Relaxed structures: BaTiO3

The amount of N in BaTiO3 was varied, by putting it in place of one O atom in cells of 35, 20 and 10 atoms. In each cell the atoms and the lattice relaxed.

N substituting for O in BaTiO3 (R3m), 4.76% N, spin-polarized, relaxed in PBE (VASP):
35
Lattice="0.0184 0.2297 -7.1109 -5.641 -6.7287 -2.1407 -2.8361 8.5994 -2.6313" pbc="T T T"
O -4.196 6.331 -9.753
Ba -2.811 8.77 -9.708
O -5.625 -1.273 -9.558
O -6.999 1.175 -9.598
Ba -5.636 3.67 -9.543
Ti -2.819 1.829 -8.229
Ti -5.613 -3.226 -8.083
O -7.126 2.812 -7.257
O -4.286 2.831 -7.265
O -1.419 2.786 -7.317
O -2.841 0.34 -7.176
Ba -2.827 5.263 -7.249
O -5.605 -4.743 -7.104
O -7.026 -2.316 -7.141
O -4.212 -2.291 -7.121
Ba -5.643 0.175 -7.07
Ti -2.828 8.567 -6.079
Ti -5.635 3.504 -5.91
Ti -2.835 -1.581 -5.76
O -2.8 7.029 -5.081
O -4.254 4.452 -4.962
O -5.645 1.994 -4.902
O -2.816 -3.104 -4.777
O -7.035 -0.658 -4.804
O -4.209 -0.67 -4.8
O -1.399 -0.654 -4.767
Ba -2.812 1.847 -4.77
Ba -5.651 -3.286 -4.619
Ti -2.839 5.175 -3.612
Ti -5.654 0.015 -3.439
O -2.846 3.663 -2.623
O -4.206 0.945 -2.482
N -1.424 0.939 -2.459
O -4.23 -4.144 -2.343
Ba -2.82 -1.701 -2.276

N substituting for O in BaTiO3 (R3m), 8.33% N, spin-polarized, relaxed in PBE (VASP):
20
Lattice="0.0521 6.6632 2.3306 5.7591 -3.325 2.4386 5.7444 3.3767 -2.3306" pbc="T T T"
Ba 5.774 3.36 -2.308
Ti 2.907 1.669 -1.045
Ti 8.696 1.673 -1.012
Ti 5.804 6.687 -1.045
O 4.266 2.501 -0.089
O 7.174 2.551 -0.053
O 5.764 5.095 -0.089
Ba 2.913 5.011 0.005
Ba 5.781 0.028 0.068
Ba 8.662 5.019 0.068
Ti 5.856 3.312 1.307
O 1.415 4.143 2.243
O 2.916 6.743 2.243
O 4.283 -0.845 2.306
O 7.208 -0.815 2.329
O 5.771 1.734 2.303
N 4.333 4.191 2.297
O 7.181 4.175 2.303
O 10.106 4.205 2.329
O 8.67 6.753 2.306

N substituting for O in BaTiO3 (R3m), 16.7% N, spin-polarized, relaxed in PBE (VASP):
10
Lattice="-2.8959 -5.0158 0 2.8756 -5.0041 0.0385 0.0384 3.3217 4.719" pbc="T T T"
Ba -2.865 -5.033 0.009
Ti 0.055 -6.719 1.306
O -0.02 -8.3 2.299
O 1.386 -5.865 2.299
O -1.477 -5.835 2.277
Ba 0.03 -3.361 2.373
Ti 0.117 -0.068 3.619
O 0.015 -1.632 4.635
O 1.421 0.803 4.635
N 1.444 -4.178 4.682
